Trigonal BaFe2Si2O8 from first principles

The starting structure is that of SrAl2Si2O8 (P-3c1), with Al replaced by Fe, and Sr replaced by Ba.

Method
VASP relaxed the atoms and the lattice in PBE+U, with PBE PAW potentials (O, Si, Fe_pv, Ba_sv_GW), a 520 eV cutoff, Gaussian smearing of 0.05 eV, U = 5.3 eV on Fe d and 5×5×2 k-points along the computed cell's own vectors. r2SCAN was run once at that geometry, with no U, from the same starting spins. The spins are collinear and spin–orbit coupling is left out, so no moment has an orbital part. An atom's moment is the part within a sphere round it, so the atoms' moments needn't add up to the cell's. In a test, such moments on V to Ni lay typically 0.2 to 0.4 μB from measured ordered moments. In a test, a search of spin orders like the one below ended with antiparallel spins for three in four known antiferromagnets, and with parallel ones for seven in eight ferromagnets.

Computing times, on virtual CPUs of a shared Intel Xeon server
Method | k-points | Work | Runs | Total CPU time
PBE+U (VASP) | 5×5×2 | 1 cell of 26 atoms, relaxed | 6 | 2.2 h
r2SCAN (VASP) | 5×5×2 | 1 cell of 26 atoms, fixed geometry | 1 | 1.9 h
A total includes any relaxation, mostly from another method's geometry, and further runs for band edges, spin states, other properties or references, whose cells and meshes can differ.

The PBE+U formation energy is against the pure elements, each relaxed by the same method but with no U on Fe. It includes the fitted corrections of Wang et al. (2021) that the Materials Project uses: −0.687 eV for each O and −2.256 eV for each Fe. In a test on known compounds, such values lay typically 0.05 eV per atom from measured enthalpies, and over 0.18 in one case of ten. It doesn't show whether the crystal is stable against other compounds.

Structure
The crystal is trigonal (P-3c1). Its 26-atom cell in POSCAR format:
BaFe2Si2O8
1.0
5.4514 0 0
-2.7257 4.721 0
0 0 16.2312
O Si Fe Ba
16 4 4 2
Direct
0.3333 0.6667 0.7379
0.6667 0.3333 0.7621
0.6667 0.3333 0.2621
0.3333 0.6667 0.2379
0.9774 0.5778 0.898
0.4222 0.3996 0.898
0.6004 0.0226 0.898
0.0226 0.4222 0.102
0.5778 0.6004 0.102
0.3996 0.9774 0.102
0.9774 0.3996 0.398
0.6004 0.5778 0.398
0.4222 0.0226 0.398
0.0226 0.6004 0.602
0.3996 0.4222 0.602
0.5778 0.9774 0.602
0.6667 0.3333 0.8617
0.3333 0.6667 0.1383
0.6667 0.3333 0.3617
0.3333 0.6667 0.6383
0.3333 0.6667 0.8503
0.6667 0.3333 0.1497
0.3333 0.6667 0.3503
0.6667 0.3333 0.6497
0 0 0
0 0 0.5

Spin moments in μB, in the same order of atoms:
PBE+U: 0.15 −0.15 −0.15 0.15 0.11 0.11 0.11 −0.11 −0.11 −0.11 0.11 0.11 0.11 −0.11 −0.11 −0.11 0.00 0.00 0.00 0.00 4.27 −4.27 4.27 −4.27 0.00 0.00
r2SCAN: 0.19 −0.19 −0.19 0.19 0.14 0.14 0.14 −0.14 −0.14 −0.14 0.14 0.14 0.14 −0.14 −0.14 −0.14 0.00 0.00 0.00 0.00 4.08 −4.08 4.08 −4.08 0.00 0.00

Results
Net spin moment of the 26-atom cell: PBE+U gives 0.00 μB, r2SCAN gives 0.00 μB
Formation energy: PBE+U gives −2.729 eV/atom
Volume: PBE+U gives 16.07 Å³ per atom

In PBE+U the state given has antiparallel spins that cancel, and a gap at the computed k-points. Its spins started with sizes of 5 μB on Fe. The crystal was first relaxed from a start with parallel spins, and two other patterns of signs were then tried at that geometry. The lower lay 8 meV per atom of Fe below the first state, so it was relaxed in its turn and is the one given. The first had parallel spins, with a net moment of 20.00 μB for this cell. So small a difference leaves the true order open. The relaxation kept the symmetry of the atoms and their starting spins. Any distortions of under 0.02 Å were then averaged out.